Relaxed structures: WMoSe4

One point defect at a time was put into strained WMoSe4: Se vacancy (next to 3 Mo); Mo vacancy; Se-on-Mo antisite. The perfect cell has 24 atoms. Its lattice was held, and the atoms relaxed.

WMoSe4 (P-6m2), under -1.2% of biaxial strain in the (0001) plane, relaxed in PBE+D3(BJ) (GPAW):
{"group": "P-6m2", "cell": {"a": 3.24, "c": 12.798}, "sites": [["Mo", "1e", "2/3", "1/3", 0], ["Se", "2h", "1/3", "2/3", 0.1318], ["Se", "2i", "2/3", "1/3", 0.3672], ["W", "1d", "1/3", "2/3", 0.5]]}

A neutral Se vacancy (next to 3 Mo) in WMoSe4 (P-6m2), under -1.2% of biaxial strain in the (0001) plane, 24-atom cell, relaxed in PBE+D3(BJ) (GPAW):
{"group": "P3m1", "cell": {"a": 6.48, "c": 12.798}, "sites": [["Mo", "1b", "1/3", "2/3", 0.0013], ["Mo", "3d", 0.3227, 0.1614, 0.0005], ["Se", "1a", 0, 0, 0.867], ["Se", "1b", "1/3", "2/3", 0.3663], ["Se", "1b", "1/3", "2/3", 0.6319], ["Se", "3d", 0.0008, 0.5004, 0.1322], ["Se", "3d", 0.3324, 0.1662, 0.3663], ["Se", "3d", 0.3337, 0.1669, 0.6321], ["Se", "3d", 0.5028, 0.0057, 0.8707], ["W", "1a", 0, 0, 0.4995], ["W", "3d", 0.5001, 0.0002, 0.499]]}

A neutral Mo vacancy in WMoSe4 (P-6m2), under -1.2% of biaxial strain in the (0001) plane, 24-atom cell, relaxed in PBE+D3(BJ) (GPAW):
{"group": "P-6m2", "cell": {"a": 6.48, "c": 12.798}, "sites": [["Mo", "3j", 0.502, 0.004, 0], ["Se", "2g", 0, 0, 0.3673], ["Se", "2i", "2/3", "1/3", 0.1327], ["Se", "6n", 0.0002, 0.5001, 0.367], ["Se", "6n", 0.1607, 0.3214, 0.1282], ["W", "1f", "2/3", "1/3", 0.5], ["W", "3k", 0.1666, 0.3332, 0.5]]}

A neutral Se-on-Mo antisite in WMoSe4 (P-6m2), under -1.2% of biaxial strain in the (0001) plane, 24-atom cell, relaxed in PBE+D3(BJ) (GPAW):
{"group": "Amm2", "cell": {"a": 12.798, "b": 6.48, "c": 11.224}, "sites": [["Mo", "2a", 0, 0, 0.6552], ["Mo", "4d", 0, 0.228, 0.4066], ["Se", "2a", 0, 0, 0.217], ["Se", "4c", 0.1272, 0, 0.8254], ["Se", "4c", 0.1589, 0, 0.3574], ["Se", "4c", 0.3662, 0, 0.6628], ["Se", "4c", 0.3673, 0, 0.1639], ["Se", "8f", 0.1321, 0.2473, 0.5721], ["Se", "8f", 0.3681, 0.2478, 0.9136], ["W", "2b", 0.5, 0, 0.3307], ["W", "2b", 0.5, 0, 0.8286], ["W", "4e", 0.5, 0.2497, 0.5806]]}
